Crystal record: Dy2Fe12Al5 (R3m)

The starting structure is Materials Project mp-1225421.

Method
VASP relaxed the atoms and the lattice in PBE, with PBE PAW potentials (Al, Fe_pv, Dy_3), a 520 eV cutoff, Gaussian smearing of 0.1 eV and 4×4×4 k-points along the computed cell's own vectors. The spins are collinear and spin–orbit coupling is left out, so no moment has an orbital part. An atom's moment is the part within a sphere round it, so the atoms' moments needn't add up to the cell's. In a test, such moments on V to Ni lay typically 0.2 to 0.4 μB from measured ordered moments. In a test, a search of spin orders like the one below ended with antiparallel spins for three in four known antiferromagnets, and with parallel ones for seven in eight ferromagnets.

Computing times, on virtual CPUs of a shared server
Method | k-points | Work | Runs | Total CPU time
PBE (VASP) | 4×4×4 | 1 cell of 19 atoms, relaxed | 5 | 8.4 h
A total includes any relaxation, mostly from another method's geometry, and further runs for band edges, spin states, other properties or references, whose cells and meshes can differ.

The 4f electrons of Dy are frozen in the core, as in Dy³⁺, so no computed moment includes theirs. By Hund's rules the free ion has 10 μB, from spin and orbit together, and a crystal's field can lower that. The PBE formation energy is against the pure elements, each relaxed by the same method, and has no fitted corrections. In a test on known compounds, such values lay typically 0.05 eV per atom from measured enthalpies, and over 0.18 in one case of ten. It doesn't show whether the crystal is stable against other compounds.

Structure
The crystal is trigonal (R3m). Its 19-atom cell in fractional coordinates:
a, b, c = 6.462, 6.462, 6.462 Å; α, β, γ = 82.69°, 82.69°, 82.69°
Al 0.8985 0.8985 0.8985
Al 0.1016 0.1016 0.1016
Al 0.3512 0.838 0.3512
Al 0.3512 0.3512 0.838
Al 0.838 0.3512 0.3512
Fe 0.9982 0.498 0.9982
Fe 0.9982 0.9982 0.498
Fe 0.498 0.9982 0.9982
Fe 0.6588 0.1411 0.6588
Fe 0.6588 0.6588 0.1411
Fe 0.1411 0.6588 0.6588
Fe 0.2906 0.9993 0.7083
Fe 0.7083 0.2906 0.9993
Fe 0.9993 0.7083 0.2906
Fe 0.2906 0.7083 0.9993
Fe 0.9993 0.2906 0.7083
Fe 0.7083 0.9993 0.2906
Dy 0.6628 0.6628 0.6628
Dy 0.3472 0.3472 0.3472

Spin moments in μB, without the 4f electrons of Dy, in the same order of atoms:
PBE: −0.04 −0.04 −0.05 −0.05 −0.05 1.66 1.66 1.66 1.79 1.79 1.79 2.18 2.18 2.18 2.18 2.18 2.18 −0.28 −0.33

Results
Property | Method and value
Net spin moment of the 19-atom cell, without the 4f electrons of Dy | PBE gives 21.87 μB
Formation energy | PBE gives −0.215 eV/atom
Volume | PBE gives 13.88 Å³ per atom

In PBE the state given has parallel spins, and no gap or one of under 0.1 eV. Its spins started with sizes of 3 μB on Fe. The crystal was first relaxed from a start with parallel spins, and two other patterns of signs were then tried at that geometry. The first state is the one given. The nearest other had antiparallel spins that don't cancel, with a net moment of 11.17 μB for this cell, and lay 45 meV per atom of Fe above it. An order that wasn't tried may lie lower. The relaxation kept the symmetry of the atoms and their starting spins. Any distortions of under 0.02 Å were then averaged out.